Relaxed structures: Ti2FeCoSb2

Films of Ti2FeCoSb2 with (110) faces were cut to different thicknesses. Each has the bulk's composition, and bare surfaces. The in-plane lattice was held at the bulk's, and all atoms relaxed.

The (110) surface of Ti2FeCoSb2 (I-42d), 4.1 Å film, spin-polarized, relaxed in PBEsol:
12
Lattice="7.159 0 0 -2.3921 6.7476 0 0 0 15.0752" pbc="T T F"
Sb 3.595 2.586 6.259
Sb -1.215 5.848 6.253
Fe 3.478 0.091 6.681
Ti 5.996 0.816 6.764
Co 5.945 3.363 6.752
Ti 1.278 4.165 6.821
Ti 2.474 0.792 8.254
Ti 4.8 4.189 8.311
Co 4.749 6.737 8.324
Fe 2.282 3.465 8.394
Sb -0.019 2.475 8.822
Sb 2.399 5.96 8.816

The (110) surface of Ti2FeCoSb2 (I-42d), 6.2 Å film, spin-polarized, relaxed in PBEsol:
18
Lattice="7.159 0 0 -2.3921 6.7476 0 0 0 17.1406" pbc="T T F"
Sb 3.57 2.599 6.379
Sb -1.269 5.89 6.382
Fe 3.529 0.046 6.532
Ti 5.959 0.896 6.653
Co -1.179 3.347 6.694
Ti 1.17 4.186 6.69
Ti 2.488 0.777 8.527
Sb 2.458 5.864 8.501
Co 7.135 0.017 8.57
Sb 0.062 2.471 8.639
Fe 2.34 3.404 8.57
Ti 4.866 4.143 8.614
Co 1.219 6.74 10.446
Ti 5.913 0.831 10.487
Ti 1.212 4.246 10.451
Fe 5.903 3.406 10.608
Sb 3.511 2.514 10.761
Sb -1.209 5.976 10.758

The (110) surface of Ti2FeCoSb2 (I-42d), 8.3 Å film, spin-polarized, relaxed in PBEsol:
24
Lattice="7.159 0 0 -2.3921 6.7476 0 0 0 19.206" pbc="T T F"
Sb 3.578 2.594 6.362
Sb -1.28 5.893 6.375
Fe 3.516 0.044 6.558
Ti 5.952 0.879 6.709
Co -1.184 3.357 6.718
Ti 1.189 4.206 6.717
Co 7.144 0.009 8.536
Ti 2.435 0.801 8.486
Fe 2.364 3.386 8.492
Ti 4.826 4.186 8.542
Sb 2.407 5.888 8.624
Sb 0.046 2.495 8.69
Sb 3.626 2.495 10.516
Sb -1.172 5.888 10.582
Co 3.564 0.009 10.67
Ti 6.015 0.801 10.72
Fe 5.944 3.386 10.714
Ti 1.246 4.186 10.664
Ti 2.372 0.879 12.497
Co 2.396 3.357 12.488
Ti 4.768 4.206 12.489
Fe 7.095 0.044 12.648
Sb -0.001 2.594 12.844
Sb 2.3 5.893 12.831
